Relaxed structures: CdSn7O8

The amount of Bi in CdSn7O8 was varied, by putting it in place of one Sn atom (site 5 of 5) in cells of 32 and 16 atoms. In each cell the atoms and the lattice relaxed.

CdSn7O8 (Amm2), relaxed in LDA (SIESTA):
{"group": "Amm2", "cell": {"a": 3.807, "b": 7.62, "c": 18.422}, "sites": [["Cd", "2b", 0.5, 0, 0.0569], ["O", "2a", 0, 0, 0.2516], ["O", "2a", 0, 0, 0.5034], ["O", "2a", 0, 0, 0.7461], ["O", "2a", 0, 0, 0.9983], ["O", "4e", 0.5, 0.2389, 0.501], ["O", "4e", 0.5, 0.2481, 0.2483], ["Sn", "2b", 0.5, 0, 0.3151], ["Sn", "2b", 0.5, 0, 0.5637], ["Sn", "2b", 0.5, 0, 0.8112], ["Sn", "4d", 0, 0.2462, 0.1867], ["Sn", "4d", 0, 0.2489, 0.9408]]}

Bi substituting for Sn (site 5 of 5) in CdSn7O8 (Amm2), 7.14% Bi, relaxed in r2SCAN+D3(BJ) (our DFT code):
32
Lattice="0 7.5225 0 7.6413 0 0 3.8207 -3.7613 -9.4844" pbc="T T T"
O 3.822 0 -9.412
O 7.64 0 -9.412
Sn 5.731 0 -8.335
Bi 9.552 0 -8.338
Cd 5.731 3.761 -8.254
Cd 9.552 3.761 -8.281
Sn 3.839 -1.956 -5.904
Sn 7.623 -1.956 -5.904
Sn 3.839 1.956 -5.904
Sn 7.623 1.956 -5.904
O 3.816 0 -4.853
O 7.646 0 -4.853
O 5.731 -1.895 -4.785
O 9.552 -1.897 -4.788
O 5.731 1.895 -4.785
O 9.552 1.897 -4.788
O 3.829 3.761 -4.69
O 7.633 3.761 -4.69
Sn 1.91 0 -3.656
Sn 5.731 0 -3.65
Sn 1.91 3.761 -3.546
Sn 5.731 3.761 -3.527
Sn 3.791 1.823 -1.093
Sn 7.671 1.823 -1.093
Sn 3.791 5.699 -1.093
Sn 7.671 5.699 -1.093
O 3.819 0 -0.01
O 7.642 0 -0.01
O 1.91 1.987 -0.023
O 5.731 1.969 -0.04
O 1.91 5.536 -0.023
O 5.731 5.553 -0.04

Bi substituting for Sn (site 5 of 5) in CdSn7O8 (Amm2), 7.14% Bi, relaxed in rVV10 (our DFT code):
32
Lattice="0 7.6611 0 7.9063 0 0 3.9532 -3.8305 -9.7301" pbc="T T T"
O 3.955 3.831 -9.704
O 7.904 3.831 -9.704
O 3.951 0 -9.618
O 7.909 0 -9.618
Bi 9.883 0 -8.557
Sn 5.93 0 -8.531
Cd 5.93 3.831 -8.504
Cd 9.883 3.831 -8.537
Sn 3.971 -1.986 -6.061
Sn 7.889 -1.986 -6.061
Sn 3.971 1.986 -6.061
Sn 7.889 1.986 -6.061
O 3.952 0 -4.96
O 7.908 0 -4.96
O 5.93 -1.932 -4.929
O 9.883 -1.93 -4.933
O 5.93 1.932 -4.929
O 9.883 1.93 -4.933
O 3.959 3.831 -4.812
O 7.9 3.831 -4.812
Sn 1.977 0 -3.775
Sn 5.93 0 -3.766
Sn 1.977 3.831 -3.676
Sn 5.93 3.831 -3.657
Sn 3.918 1.866 -1.098
Sn 7.942 1.866 -1.098
Sn 3.918 5.795 -1.098
Sn 7.942 5.795 -1.098
O 1.977 2.028 -0.026
O 5.93 2.006 -0.039
O 1.977 5.633 -0.026
O 5.93 5.655 -0.039

Bi substituting for Sn (site 5 of 5) in CdSn7O8 (Amm2), 7.14% Bi, relaxed in LDA (SIESTA):
32
Lattice="0 7.5076 0 7.7067 0 0 3.8534 -3.7538 -9.1774" pbc="T T T"
O 3.864 0 -9.109
O 7.697 0 -9.109
O 3.854 3.754 -9.149
O 7.706 3.754 -9.149
Sn 5.78 0 -7.998
Bi 9.633 0 -7.99
Cd 5.78 3.754 -8.021
Cd 9.633 3.754 -8.042
Sn 3.876 -1.943 -5.762
Sn 7.684 -1.943 -5.762
Sn 3.876 1.943 -5.762
Sn 7.684 1.943 -5.762
O 9.633 -1.889 -4.651
O 3.851 0 -4.668
O 7.709 0 -4.668
O 9.633 1.889 -4.651
O 5.78 -1.895 -4.632
O 5.78 1.895 -4.632
O 3.86 3.754 -4.528
O 7.7 3.754 -4.528
Sn 1.927 0 -3.483
Sn 5.78 0 -3.47
Sn 1.927 3.754 -3.387
Sn 5.78 3.754 -3.358
Sn 3.824 1.829 -1.108
Sn 7.736 1.829 -1.108
Sn 3.824 5.679 -1.108
Sn 7.736 5.679 -1.108
O 5.78 1.946 -0.049
O 1.927 1.963 -0.017
O 1.927 5.544 -0.017
O 5.78 5.561 -0.049

Bi substituting for Sn (site 5 of 5) in CdSn7O8 (Amm2), 14.3% Bi, relaxed in r2SCAN+D3(BJ) (our DFT code):
16
Lattice="-3.8979 0 0 0 7.3798 0 0 -3.6899 -9.5023" pbc="T T T"
O 0 3.69 -9.481
O 0 0 -9.385
Bi -1.949 0 -8.33
Cd -1.949 3.69 -8.208
Sn 0 -1.921 -5.926
Sn 0 1.921 -5.926
O -1.949 -1.851 -4.823
O 0 0 -4.803
O -1.949 1.851 -4.823
O 0 3.69 -4.706
Sn -1.949 0 -3.654
Sn -1.949 3.69 -3.571
Sn 0 1.773 -1.107
Sn 0 5.606 -1.107
O -1.949 1.954 -0.084
O -1.949 5.425 -0.084

Bi substituting for Sn (site 5 of 5) in CdSn7O8 (Amm2), 14.3% Bi, relaxed in rVV10 (our DFT code):
16
Lattice="-4.0304 0 0 0 7.5138 0 0 -3.7569 -9.7576" pbc="T T T"
O 0 3.757 -9.713
O 0 0 -9.581
Bi -2.015 0 -8.553
Cd -2.015 3.757 -8.458
Sn 0 -1.946 -6.088
Sn 0 1.946 -6.088
O -2.015 -1.882 -4.977
O -2.015 1.882 -4.977
O 0 0 -4.911
O 0 3.757 -4.835
Sn -2.015 0 -3.776
Sn -2.015 3.757 -3.708
Sn 0 1.814 -1.112
Sn 0 5.699 -1.112
O -2.015 1.996 -0.086
O -2.015 5.518 -0.086

Bi substituting for Sn (site 5 of 5) in CdSn7O8 (Amm2), 14.3% Bi, relaxed in LDA (SIESTA):
16
Lattice="-3.9083 0 0 0 7.3924 0 0 -3.6962 -9.1929" pbc="T T T"
O 0 0 -9.107
O 0 3.696 -9.13
Bi -1.954 0 -7.978
Cd -1.954 3.696 -7.976
Sn 0 -1.921 -5.783
Sn 0 1.921 -5.783
O -1.954 -1.853 -4.675
O -1.954 1.853 -4.675
O 0 0 -4.634
O 0 3.696 -4.538
Sn -1.954 0 -3.48
Sn -1.954 3.696 -3.398
Sn 0 1.781 -1.119
Sn 0 5.611 -1.119
O -1.954 1.925 -0.074
O -1.954 5.467 -0.074
